Relaxed structures: GaAl2As3

In GaAl2As3, every Ga atom was replaced by B or In. Each began in the structure of GaAl2As3, and the atoms and the lattice relaxed within its symmetry.

GaAl2As3 (I-4m2), relaxed in PBEsol (GPAW):
{"group": "I-4m2", "cell": {"a": 4.026, "c": 17.018}, "sites": [["Al", "4e", 0, 0, 0.3333], ["As", "2d", 0, 0.5, 0.75], ["As", "4f", 0, 0.5, 0.0838], ["Ga", "2a", 0, 0, 0]]}

GaAl2As3 (I-4m2), relaxed in PBE+D3(BJ) (VASP):
{"group": "I-4m2", "cell": {"a": 4.017, "c": 16.978}, "sites": [["Al", "4e", 0, 0, 0.3332], ["As", "2d", 0, 0.5, 0.75], ["As", "4f", 0, 0.5, 0.0839], ["Ga", "2a", 0, 0, 0]]}

GaAl2As3 (I-4m2), relaxed in LAK (VASP):
{"group": "I-4m2", "cell": {"a": 4.063, "c": 17.21}, "sites": [["Al", "4e", 0, 0, 0.3331], ["As", "2d", 0, 0.5, 0.75], ["As", "4f", 0, 0.5, 0.0842], ["Ga", "2a", 0, 0, 0]]}

BAl2As3 (I-4m2), relaxed in PBE+D3(BJ) (VASP):
{"group": "I-4m2", "cell": {"a": 3.763, "c": 16.591}, "sites": [["Al", "4e", 0, 0, 0.3402], ["As", "2d", 0, 0.5, 0.75], ["As", "4f", 0, 0.5, 0.0681], ["B", "2a", 0, 0, 0]]}

BAl2As3 (I-4m2), relaxed in LAK (VASP):
{"group": "I-4m2", "cell": {"a": 3.816, "c": 16.71}, "sites": [["Al", "4e", 0, 0, 0.3397], ["As", "2d", 0, 0.5, 0.75], ["As", "4f", 0, 0.5, 0.0691], ["B", "2a", 0, 0, 0]]}

InAl2As3 (I-4m2), relaxed in PBE+D3(BJ) (VASP):
{"group": "I-4m2", "cell": {"a": 4.109, "c": 17.435}, "sites": [["Al", "4e", 0, 0, 0.3292], ["As", "2d", 0, 0.5, 0.75], ["As", "4f", 0, 0.5, 0.0929], ["In", "2a", 0, 0, 0]]}

InAl2As3 (I-4m2), relaxed in LAK (VASP):
{"group": "I-4m2", "cell": {"a": 4.157, "c": 17.701}, "sites": [["Al", "4e", 0, 0, 0.3292], ["As", "2d", 0, 0.5, 0.75], ["As", "4f", 0, 0.5, 0.093], ["In", "2a", 0, 0, 0]]}

InAl2As3 (I-4m2), held on the lattice of GaAl2As3, relaxed in PBEsol (GPAW):
{"group": "I-4m2", "cell": {"a": 4.026, "c": 17.018}, "sites": [["Al", "4e", 0, 0, 0.3296], ["As", "2d", 0, 0.5, 0.75], ["As", "4f", 0, 0.5, 0.0922], ["In", "2a", 0, 0, 0]]}

InAl2As3 (I-4m2), held on the lattice of GaAl2As3, relaxed in PBE+D3(BJ) (VASP):
{"group": "I-4m2", "cell": {"a": 4.017, "c": 16.978}, "sites": [["Al", "4e", 0, 0, 0.3291], ["As", "2d", 0, 0.5, 0.75], ["As", "4f", 0, 0.5, 0.0932], ["In", "2a", 0, 0, 0]]}

InAl2As3 (I-4m2), held on the lattice of GaAl2As3, relaxed in LAK (VASP):
{"group": "I-4m2", "cell": {"a": 4.063, "c": 17.21}, "sites": [["Al", "4e", 0, 0, 0.3291], ["As", "2d", 0, 0.5, 0.75], ["As", "4f", 0, 0.5, 0.0934], ["In", "2a", 0, 0, 0]]}

InAl2As3 (I-4m2), held on the lattice of GaAl2As3, relaxed in PBE (CP2K):
{"group": "I-4m2", "cell": {"a": 4.064, "c": 17.182}, "sites": [["Al", "4e", 0, 0, 0.3291], ["As", "2d", 0, 0.5, 0.75], ["As", "4f", 0, 0.5, 0.0933], ["In", "2a", 0, 0, 0]]}
